Relaxed structures: Ba6ZrO8

In Ba6ZrO8, every Zr atom was replaced by Ti or Sn. Each began in the structure of Ba6ZrO8, and the atoms and the lattice relaxed within its symmetry.

Ba6ZrO8 (Fm-3m), relaxed in LDA (GPAW):
{"group": "Fm-3m", "cell": {"a": 10.619}, "sites": [["Ba", "24d", 0, 0.25, 0.25], ["O", "8c", 0.25, 0.25, 0.25], ["O", "24e", 0, 0, 0.2004], ["Zr", "4a", 0, 0, 0]]}

Ba6ZrO8 (Fm-3m), relaxed in r2SCANh (VASP):
{"group": "Fm-3m", "cell": {"a": 10.755}, "sites": [["Ba", "24d", 0, 0.25, 0.25], ["O", "8c", 0.25, 0.25, 0.25], ["O", "24e", 0, 0, 0.2005], ["Zr", "4a", 0, 0, 0]]}

Ba6ZrO8 (Fm-3m), relaxed in WC (SIESTA):
{"group": "Fm-3m", "cell": {"a": 10.713}, "sites": [["Ba", "24d", 0, 0.25, 0.25], ["O", "8c", 0.25, 0.25, 0.25], ["O", "24e", 0, 0, 0.2018], ["Zr", "4a", 0, 0, 0]]}

Ba6TiO8 (Fm-3m), unstable to distortion according to a learned potential, relaxed in PBEsol (VASP):
{"group": "Fm-3m", "cell": {"a": 10.552}, "sites": [["Ba", "24d", 0, 0.25, 0.25], ["O", "8c", 0.25, 0.25, 0.25], ["O", "24e", 0, 0, 0.1942], ["Ti", "4a", 0, 0, 0]]}

Ba6SnO8 (Fm-3m), relaxed in HSE06 (VASP):
{"group": "Fm-3m", "cell": {"a": 10.748}, "sites": [["Ba", "24d", 0, 0.25, 0.25], ["O", "8c", 0.25, 0.25, 0.25], ["O", "24e", 0, 0, 0.2003], ["Sn", "4a", 0, 0, 0]]}

Ba6SnO8 (Fm-3m), relaxed in PBEsol (VASP):
{"group": "Fm-3m", "cell": {"a": 10.692}, "sites": [["Ba", "24d", 0, 0.25, 0.25], ["O", "8c", 0.25, 0.25, 0.25], ["O", "24e", 0, 0, 0.2024], ["Sn", "4a", 0, 0, 0]]}

Ba6SnO8 (Fm-3m), relaxed in LDA (GPAW):
{"group": "Fm-3m", "cell": {"a": 10.638}, "sites": [["Ba", "24d", 0, 0.25, 0.25], ["O", "8c", 0.25, 0.25, 0.25], ["O", "24e", 0, 0, 0.2009], ["Sn", "4a", 0, 0, 0]]}

Ba6SnO8 (Fm-3m), relaxed in r2SCANh (VASP):
{"group": "Fm-3m", "cell": {"a": 10.754}, "sites": [["Ba", "24d", 0, 0.25, 0.25], ["O", "8c", 0.25, 0.25, 0.25], ["O", "24e", 0, 0, 0.1999], ["Sn", "4a", 0, 0, 0]]}

Ba6SnO8 (Fm-3m), relaxed in WC (SIESTA):
{"group": "Fm-3m", "cell": {"a": 10.742}, "sites": [["Ba", "24d", 0, 0.25, 0.25], ["O", "8c", 0.25, 0.25, 0.25], ["O", "24e", 0, 0, 0.2042], ["Sn", "4a", 0, 0, 0]]}
